Relaxed structures: SrMn2As2

Biaxial strain was applied to SrMn2As2 in the (0001) plane. Positive strain is tensile. Indices refer to the conventional cell of the ordered crystal (P-3m1). The atoms and the rest of the lattice relaxed, so that the only stress is the imposed one.

SrMn2As2 (P-3m1), spin-polarized, relaxed in PBE (GPAW):
{"group": "P-3m1", "cell": {"a": 4.221, "c": 7.283}, "sites": [["As", "2d", "1/3", "2/3", 0.276], ["Mn", "2d", "1/3", "2/3", 0.6107], ["Sr", "1a", 0, 0, 0]]}

SrMn2As2 (P-3m1), -1.6% biaxial strain in the (0001) plane, spin-polarized, relaxed in PBE (GPAW):
{"group": "P-3m1", "cell": {"a": 4.154, "c": 7.347}, "sites": [["As", "2d", "1/3", "2/3", 0.2765], ["Mn", "2d", "1/3", "2/3", 0.6076], ["Sr", "1a", 0, 0, 0]]}

SrMn2As2 (P-3m1), -0.8% biaxial strain in the (0001) plane, spin-polarized, relaxed in PBE (GPAW):
{"group": "P-3m1", "cell": {"a": 4.187, "c": 7.315}, "sites": [["As", "2d", "1/3", "2/3", 0.2762], ["Mn", "2d", "1/3", "2/3", 0.6092], ["Sr", "1a", 0, 0, 0]]}

SrMn2As2 (P-3m1), +0.8% biaxial strain in the (0001) plane, spin-polarized, relaxed in PBE (GPAW):
{"group": "P-3m1", "cell": {"a": 4.255, "c": 7.253}, "sites": [["As", "2d", "1/3", "2/3", 0.2757], ["Mn", "2d", "1/3", "2/3", 0.6121], ["Sr", "1a", 0, 0, 0]]}

SrMn2As2 (P-3m1), +1.6% biaxial strain in the (0001) plane, spin-polarized, relaxed in PBE (GPAW):
{"group": "P-3m1", "cell": {"a": 4.289, "c": 7.223}, "sites": [["As", "2d", "1/3", "2/3", 0.2755], ["Mn", "2d", "1/3", "2/3", 0.6135], ["Sr", "1a", 0, 0, 0]]}

SrMn2As2 (P-3m1), +1.6% biaxial strain in the (0001) plane, other dimensions held, spin-polarized, relaxed in PBE (GPAW):
{"group": "P-3m1", "cell": {"a": 4.289, "c": 7.283}, "sites": [["As", "2d", "1/3", "2/3", 0.2762], ["Mn", "2d", "1/3", "2/3", 0.6125], ["Sr", "1a", 0, 0, 0]]}
